Relaxed structures: Ni5B2

In Ni5B2, the spins of the Ni atoms were started parallel, alternating in sign from one plane of Ni to the next, or absent. The atoms, the lattice and the sizes of the moments relaxed in each state.

Ni5B2 (Cmmm), spins ferromagnetic, relaxed in r2SCAN:
{"group": "Cmmm", "cell": {"a": 3.039, "b": 15.162, "c": 2.759}, "sites": [["B", "4j", 0, 0.2843, 0.5], ["Ni", "2a", 0, 0, 0], ["Ni", "4i", 0, 0.1799, 0], ["Ni", "4j", 0, 0.4167, 0.5]]}

Ni5B2 (Cmmm), spins ferromagnetic, relaxed in PBEsol:
{"group": "Cmmm", "cell": {"a": 3.083, "b": 15.147, "c": 2.69}, "sites": [["B", "4j", 0, 0.2849, 0.5], ["Ni", "2a", 0, 0, 0], ["Ni", "4i", 0, 0.1791, 0], ["Ni", "4j", 0, 0.4162, 0.5]]}

Ni5B2 (Cmmm), spins ferromagnetic, relaxed in HSE06 (doubtful):
{"group": "Cmmm", "cell": {"a": 2.993, "b": 16.048, "c": 2.794}, "sites": [["B", "4j", 0, 0.2821, 0.5], ["Ni", "2a", 0, 0, 0], ["Ni", "4i", 0, 0.1847, 0], ["Ni", "4j", 0, 0.4136, 0.5]]}

Ni5B2 (Cmmm), no spin, relaxed in r2SCAN:
{"group": "Cmmm", "cell": {"a": 3.032, "b": 15.096, "c": 2.766}, "sites": [["B", "4j", 0, 0.2849, 0.5], ["Ni", "2a", 0, 0, 0], ["Ni", "4i", 0, 0.1799, 0], ["Ni", "4j", 0, 0.4159, 0.5]]}

Ni5B2 (Cmmm), no spin, relaxed in PBEsol:
{"group": "Cmmm", "cell": {"a": 3.075, "b": 15.11, "c": 2.702}, "sites": [["B", "4j", 0, 0.285, 0.5], ["Ni", "2a", 0, 0, 0], ["Ni", "4i", 0, 0.1792, 0], ["Ni", "4j", 0, 0.4161, 0.5]]}

Ni5B2 (Cmmm), no spin, relaxed in HISS:
{"group": "Cmmm", "cell": {"a": 3.041, "b": 14.954, "c": 2.749}, "sites": [["B", "4j", 0, 0.2858, 0.5], ["Ni", "2a", 0, 0, 0], ["Ni", "4i", 0, 0.1815, 0], ["Ni", "4j", 0, 0.4137, 0.5]]}

Ni5B2 (Cmmm), no spin, relaxed in HSE06:
{"group": "Cmmm", "cell": {"a": 3.04, "b": 15.025, "c": 2.773}, "sites": [["B", "4j", 0, 0.2853, 0.5], ["Ni", "2a", 0, 0, 0], ["Ni", "4i", 0, 0.1809, 0], ["Ni", "4j", 0, 0.4142, 0.5]]}
